Trigonal In5BN4P2 from first principles

The starting structure is that of InN (P6_3mc), with 1/3 of the N replaced by P and 1/6 of the In replaced by B in one ordered arrangement.

How was it computed?
We optimised the atoms and lattice with plane-wave PBEsol in VASP, keeping the symmetry. For comparison we relaxed it with the machine-learned potential SevenNet-0+D3(BJ).

Computing times, on virtual CPUs of a shared server
Method | k-points | One run
PBEsol (VASP) | 9×9×2 | 3 min on 1 CPU
TPSS (VASP) | 9×9×2 | 8.5 min on 2 CPUs
HSE06+D3(BJ) (VASP) | 5×5×1 | 7.4 min on 6 CPUs
SevenNet-0+D3(BJ) | n/a | under 1 s on 1 CPU
One run is the wall time to compute the 12-atom cell from scratch, at fixed geometry with those k-points, plus any analysis of its bands, orbitals and charges, which differs between methods.

The formation energy's elemental references include orthorhombic P.

What does the calculation predict?
Method | Formation energy (eV/atom) | Volume per atom (Å³)
PBEsol | 0.007 | 16.36
SevenNet-0+D3(BJ) | 0.028 | 16.57

It has no band gap in PBEsol.

What is known of its stability?
At 0 K, SevenNet-0+D3(BJ) finds it unstable, with imaginary vibration in a supercell of 48 atoms (down to 43i cm⁻¹).

Where are the atoms?
The crystal is trigonal (P3m1). Its primitive cell in POSCAR format:
In5BN4P2
1.0
-1.7722 3.0696 0
-1.7722 -3.0696 0
0 0 18.0449
B N P In
1 4 2 5
Direct
0.3333 0.6667 0.3633
0.3333 0.6667 0.1406
0.6667 0.3333 0.6099
0.3333 0.6667 0.4488
0.3333 0.6667 0.7694
0.6667 0.3333 0.3237
0.6667 0.3333 0.9496
0.6667 0.3333 0.1829
0.3333 0.6667 0.0231
0.6667 0.3333 0.4909
0.6667 0.3333 0.8084
0.3333 0.6667 0.6495

B has 1 N at 1.54 and 3 P at 2.17 Å.